Relaxed structures: TiVO4

A uniaxial stress strained TiVO4 along [001]. Positive strain is tensile. Indices refer to the conventional cell of the ordered crystal (Cmmm). On the tetragonal axes of the simpler crystal in which Ti and V aren't told apart, [001] is of the type <001>. The atoms and the rest of the lattice relaxed, so that the only stress is the imposed one.

TiVO4 (Cmmm), +1.5% uniaxial strain along [001], spin-polarized, relaxed in PBE (VASP):
{"group": "Cmmm", "cell": {"a": 6.484, "b": 6.545, "c": 2.949}, "sites": [["O", "4h", 0.1982, 0.5, 0.5], ["O", "4i", 0, 0.1925, 0], ["Ti", "2b", 0, 0.5, 0], ["V", "2d", 0, 0, 0.5]]}

TiVO4 (Cmmm), +3% uniaxial strain along [001], spin-polarized, relaxed in PBE (VASP):
{"group": "Cmmm", "cell": {"a": 6.448, "b": 6.503, "c": 2.993}, "sites": [["O", "4h", 0.1982, 0.5, 0.5], ["O", "4i", 0, 0.1921, 0], ["Ti", "2b", 0, 0.5, 0], ["V", "2d", 0, 0, 0.5]]}

TiVO4 (Cmmm), +4.5% uniaxial strain along [001], spin-polarized, relaxed in PBE (VASP):
{"group": "Cmmm", "cell": {"a": 6.411, "b": 6.454, "c": 3.037}, "sites": [["O", "4h", 0.1984, 0.5, 0.5], ["O", "4i", 0, 0.1919, 0], ["Ti", "2b", 0, 0.5, 0], ["V", "2d", 0, 0, 0.5]]}

TiVO4 (Cmmm), +4.5% uniaxial strain along [001], other dimensions held, spin-polarized, relaxed in PBE (VASP):
{"group": "Cmmm", "cell": {"a": 6.518, "b": 6.578, "c": 3.037}, "sites": [["O", "4h", 0.1968, 0.5, 0.5], ["O", "4i", 0, 0.1904, 0], ["Ti", "2b", 0, 0.5, 0], ["V", "2d", 0, 0, 0.5]]}
